Relaxed structures: Si6C5Ge

The amount of Ga in Si6C5Ge was varied, by putting it in place of one Si atom (site 2 of 6) in cells of 36, 24 and 12 atoms. In each cell the atoms and the lattice relaxed.

Ga substituting for Si (site 2 of 6) in Si6C5Ge (Cm), 5.56% Ga, relaxed in PBE:
36
Lattice="-5.449 -4.7381 0.0816 5.449 -4.7381 -0.0816 -4.0882 0 8.7267" pbc="T T T"
Si 1.361 -7.906 0.591
Si 1.357 -4.738 0.557
Si 1.361 -1.57 0.591
C -0.631 -7.899 0.907
C -0.596 -4.738 0.92
C -0.631 -1.577 0.907
Si -0.847 -6.321 2.059
Si -6.3 -4.738 2.134
Si -0.847 -3.155 2.059
Si 2.341 -4.738 2.637
Si -3.109 -6.324 2.746
Si -3.109 -3.152 2.746
C 1.737 -6.307 3.566
C 1.737 -3.169 3.566
C 0.193 -6.314 3.729
C -3.711 -4.738 3.661
C 0.193 -3.162 3.729
C -5.257 -4.738 3.803
Si -0.409 -4.738 4.696
Si -5.824 -6.318 4.77
Si -5.824 -3.158 4.77
Si -2.592 -7.939 5.145
Si -2.592 -1.538 5.145
Si -2.622 -4.738 5.201
Si -2.911 -6.373 6.86
Si -2.911 -3.103 6.86
Ga -8.381 -4.738 7.016
Ge 0.169 -4.738 7.141
Ge -5.247 -6.316 7.232
Ge -5.247 -3.161 7.232
C -0.324 -6.319 8.303
C -0.324 -3.158 8.303
C -5.735 -4.738 8.419
C -1.913 -6.331 8.476
C -1.913 -3.145 8.476
C -7.295 -4.738 8.673

Ga substituting for Si (site 2 of 6) in Si6C5Ge (Cm), 8.33% Ga, relaxed in PBE:
24
Lattice="-5.4614 1.5769 0.0818 -0.0022 6.3006 -0.002 -1.3625 -1.5722 -8.6697" pbc="T T T"
Si -5.468 1.579 -8.01
Si -5.455 4.731 -7.998
C -1.996 0.002 -7.766
C -1.969 3.153 -7.745
Si -2.22 1.575 -6.612
Si -2.207 4.731 -6.606
Si -4.487 1.563 -5.939
Si -4.473 4.746 -5.924
C -5.088 3.149 -5.038
C -5.082 6.311 -4.989
C -1.167 1.575 -4.947
C -1.169 4.728 -4.924
Si -1.742 0.011 -3.966
Si -1.757 3.143 -3.971
Si -3.973 3.147 -3.531
Si -3.961 6.31 -3.494
Si -4.292 1.59 -1.78
Ga -4.298 4.715 -1.741
Ge -1.189 3.157 -1.501
Ge -1.17 6.292 -1.498
C -1.691 1.575 -0.349
C -1.672 4.724 -0.306
C -3.283 1.572 -0.177
C -3.234 4.731 -0.058

Ga substituting for Si (site 2 of 6) in Si6C5Ge (Cm), 16.7% Ga, relaxed in PBE:
12
Lattice="0 -3.1376 0 5.4965 1.5688 -0.0871 1.3653 1.5688 8.7334" pbc="T T T"
Si 1.376 -1.569 0.598
C 4.88 0 0.843
Si 4.644 1.569 1.987
Si 2.367 -1.569 2.662
C 1.751 0 3.583
C 5.705 1.569 3.668
Si 5.117 0 4.638
Si 2.892 0 5.047
Ga 2.513 1.569 6.895
Ge 5.652 0 7.159
C 5.152 1.569 8.336
C 3.584 1.569 8.581
